Relaxed structures: Zr2MoRh3

In strained Zr2MoRh3, one Zr atom in 8 was replaced by Nb, Hf or Ta. All runs used one cell of 24 atoms, in which the atoms and the lattice normal to the strained plane relaxed.

Zr2MoRh3 (R-3m), under -1.5% of biaxial strain in the (0001) plane ({111} on the underlying cubic axes), relaxed in PBE (VASP):
{"group": "R-3m", "cell": {"a": 5.265, "c": 12.558}, "sites": [["Mo", "3a", 0, 0, 0], ["Rh", "9d", 0, 0.5, 0.5], ["Zr", "6c", 0, 0, 0.3725]]}

Nb substituting for Zr in Zr2MoRh3 (R-3m), under -1.5% of biaxial strain in the (0001) plane ({111} on the underlying cubic axes), 1 in 8, relaxed in PBE (VASP):
{"group": "R3m", "cell": {"a": 10.529, "c": 12.513}, "sites": [["Mo", "3a", 0, 0, 0.0049], ["Mo", "9b", 0.1729, 0.3458, 0.3307], ["Nb", "3a", 0, 0, 0.6363], ["Rh", "9b", 0.0835, 0.167, 0.1699], ["Rh", "9b", 0.1659, 0.0829, 0.8373], ["Rh", "18c", 0.0004, 0.2495, 0.495], ["Zr", "3a", 0, 0, 0.3842], ["Zr", "9b", 0.0029, 0.5015, 0.371], ["Zr", "9b", 0.1677, 0.3353, 0.9593]]}

Hf substituting for Zr in Zr2MoRh3 (R-3m), under -1.5% of biaxial strain in the (0001) plane ({111} on the underlying cubic axes), 1 in 8, relaxed in PBE (VASP):
{"group": "R3m", "cell": {"a": 10.529, "c": 12.547}, "sites": [["Hf", "3a", 0, 0, 0.628], ["Mo", "3a", 0, 0, 0.9996], ["Mo", "9b", 0.1667, 0.3334, 0.3333], ["Rh", "9b", 0.0834, 0.1667, 0.1665], ["Rh", "9b", 0.1664, 0.0832, 0.8323], ["Rh", "18c", 0.0001, 0.2494, 0.5006], ["Zr", "3a", 0, 0, 0.3724], ["Zr", "9b", 0.0001, 0.5, 0.6275], ["Zr", "9b", 0.1667, 0.3334, 0.7059]]}

Ta substituting for Zr in Zr2MoRh3 (R-3m), under -1.5% of biaxial strain in the (0001) plane ({111} on the underlying cubic axes), 1 in 8, relaxed in PBE (VASP):
{"group": "R3m", "cell": {"a": 10.529, "c": 12.512}, "sites": [["Mo", "3a", 0, 0, 0.0041], ["Mo", "9b", 0.1722, 0.3444, 0.3309], ["Rh", "9b", 0.0835, 0.167, 0.1695], ["Rh", "9b", 0.1656, 0.0828, 0.8358], ["Rh", "18c", 0.0006, 0.2491, 0.4961], ["Ta", "3a", 0, 0, 0.6362], ["Zr", "3a", 0, 0, 0.3825], ["Zr", "9b", 0.0022, 0.5011, 0.3713], ["Zr", "9b", 0.1674, 0.3349, 0.9595]]}
